Crystal record: La2Os2Co (Cmce)

The starting structure is that of Ce2Ru2Al (Cmce), with Al replaced by Co, Ce replaced by La, and Ru replaced by Os.

VASP relaxed the atoms and the lattice in PBE, with PBE PAW potentials (Co, La, Os), a 520 eV cutoff, Gaussian smearing of 0.1 eV and 5×3×3 k-points along the computed cell's own vectors. The spins are collinear and spin–orbit coupling is left out, so no moment has an orbital part. An atom's moment is the part within a sphere round it, so the atoms' moments needn't add up to the cell's. In a test, such moments on V to Ni lay typically 0.2 to 0.4 μB from measured ordered moments. In a test, a search of spin orders like the one below ended with antiparallel spins for three in four known antiferromagnets, and with parallel ones for seven in eight ferromagnets.

Computing times, on virtual CPUs of a shared Intel Xeon server
Method | k-points | Work | Runs | Total CPU time
PBE (VASP) | 5×3×3 | 1 cell of 20 atoms, relaxed | 10 | 8.9 h
A total includes any relaxation, mostly from another method's geometry, and further runs for band edges, spin states, other properties or references, whose cells and meshes can differ.

The atoms moved far, or the cell changed much in shape, as it relaxed. So its bonds may not be those of the starting structure. The PBE formation energy is against the pure elements, each relaxed by the same method, and has no fitted corrections. In a test on known compounds, such values lay typically 0.05 eV per atom from measured enthalpies, and over 0.18 in one case of ten. It doesn't show whether the crystal is stable against other compounds.

The crystal is orthorhombic (Cmce). Its 20-atom cell in extended XYZ format, in Å:
20
Lattice="4.9898 0 0 0 0 8.1675 0 -10.6782 0" pbc="T T T"
Co 2.495 0 4.084
Co 0 0 0
Co 0 -5.339 4.084
Co 2.495 -5.339 0
La 2.495 -3.719 4.84
La 2.495 -6.959 3.327
La 2.495 -1.62 0.757
La 2.495 -9.058 7.411
La 0 -9.058 4.84
La 0 -1.62 3.327
La 0 -6.959 0.757
La 0 -3.719 7.411
Os 1.247 -0.969 6.126
Os 1.247 -9.709 2.042
Os 3.742 -9.709 2.042
Os 3.742 -0.969 6.126
Os 3.742 -6.308 6.126
Os 3.742 -4.37 2.042
Os 1.247 -4.37 2.042
Os 1.247 -6.308 6.126

Spin moments in μB, in the same order of atoms:
PBE: 1.02 1.02 −1.02 −1.02 0.03 0.03 −0.03 −0.03 −0.03 −0.03 0.03 0.03 0.09 0.09 0.09 0.09 −0.09 −0.09 −0.09 −0.09

Property | Method and value
Net spin moment of the 20-atom cell | PBE gives 0.00 μB
Formation energy | PBE gives −0.091 eV/atom
Volume | PBE gives 21.76 Å³ per atom

In PBE the state given has antiparallel spins that cancel, and no gap or one of under 0.1 eV. Its spins started with sizes of 2.5 μB on Co. The cell was doubled to hold this order. The crystal was first relaxed from a start with parallel spins, and two other patterns of signs were then tried at that geometry. The lower lay 2 meV per atom of Co below the first state, so it was relaxed in its turn and is the one given. The first had parallel spins, with a net moment of 4.03 μB for this cell. So small a difference leaves the true order open. The relaxation kept the symmetry of the atoms and their starting spins. Any distortions of under 0.02 Å were then averaged out.